Relaxed structures: BaCaTa2O6

One point defect at a time was put into BaCaTa2O6: O vacancy (2-fold site); O vacancy (6-fold site); F interstitial. The perfect cell has 30 atoms. Its lattice was held, and the atoms relaxed.

BaCaTa2O6 (P4/mmm), relaxed in r2SCAN+rVV10:
{"group": "P4/mmm", "cell": {"a": 4.033, "c": 8.055}, "sites": [["Ba", "1d", 0.5, 0.5, 0.5], ["Ca", "1c", 0.5, 0.5, 0], ["O", "1a", 0, 0, 0], ["O", "1b", 0, 0, 0.5], ["O", "4i", 0, 0.5, 0.239], ["Ta", "2g", 0, 0, 0.2445]]}

A neutral F interstitial in BaCaTa2O6 (P4/mmm), 30-atom cell, relaxed in r2SCAN:
{"group": "P2/m", "cell": {"a": 5.718, "b": 8.076, "c": 9.041, "beta": 108.43}, "sites": [["Ba", "1b", 0, 0.5, 0], ["Ba", "2n", 0.319, 0.5, 0.6915], ["Ca", "1a", 0, 0, 0], ["Ca", "2m", 0.3311, 0, 0.6492], ["F", "1h", 0.5, 0.5, 0.5], ["O", "1d", 0.5, 0, 0], ["O", "1e", 0.5, 0.5, 0], ["O", "2k", 0, 0.2487, 0.5], ["O", "2l", 0.5, 0.1918, 0.5], ["O", "2m", 0.1325, 0, 0.3284], ["O", "2n", 0.1311, 0.5, 0.304], ["O", "4o", 0.1596, 0.2378, 0.8388], ["O", "4o", 0.3406, 0.2338, 0.1702], ["Ta", "2j", 0.5, 0.2403, 0], ["Ta", "4o", 0.167, 0.2454, 0.3324]]}

A neutral F interstitial in BaCaTa2O6 (P4/mmm), 30-atom cell, relaxed in PBEsol:
{"group": "P2/m", "cell": {"a": 5.696, "b": 8.044, "c": 9.006, "beta": 108.43}, "sites": [["Ba", "1b", 0, 0.5, 0], ["Ba", "2n", 0.319, 0.5, 0.6922], ["Ca", "1a", 0, 0, 0], ["Ca", "2m", 0.33, 0, 0.646], ["F", "1h", 0.5, 0.5, 0.5], ["O", "1d", 0.5, 0, 0], ["O", "1e", 0.5, 0.5, 0], ["O", "2k", 0, 0.2503, 0.5], ["O", "2l", 0.5, 0.1911, 0.5], ["O", "2m", 0.1312, 0, 0.329], ["O", "2n", 0.131, 0.5, 0.3036], ["O", "4o", 0.1596, 0.2392, 0.8391], ["O", "4o", 0.3405, 0.2349, 0.1703], ["Ta", "2j", 0.5, 0.241, 0], ["Ta", "4o", 0.1668, 0.2463, 0.3322]]}

A neutral F interstitial in BaCaTa2O6 (P4/mmm), 30-atom cell, relaxed in r2SCAN+rVV10:
{"group": "P2/m", "cell": {"a": 5.704, "b": 8.055, "c": 9.019, "beta": 108.43}, "sites": [["Ba", "1b", 0, 0.5, 0], ["Ba", "2n", 0.3186, 0.5, 0.6917], ["Ca", "1a", 0, 0, 0], ["Ca", "2m", 0.3304, 0, 0.6518], ["F", "1h", 0.5, 0.5, 0.5], ["O", "1d", 0.5, 0, 0], ["O", "1e", 0.5, 0.5, 0], ["O", "2k", 0, 0.2502, 0.5], ["O", "2l", 0.5, 0.1913, 0.5], ["O", "2m", 0.1304, 0, 0.3291], ["O", "2n", 0.1319, 0.5, 0.3036], ["O", "4o", 0.159, 0.2378, 0.839], ["O", "4o", 0.3417, 0.2332, 0.1708], ["Ta", "2j", 0.5, 0.2405, 0], ["Ta", "4o", 0.1679, 0.2456, 0.3329]]}
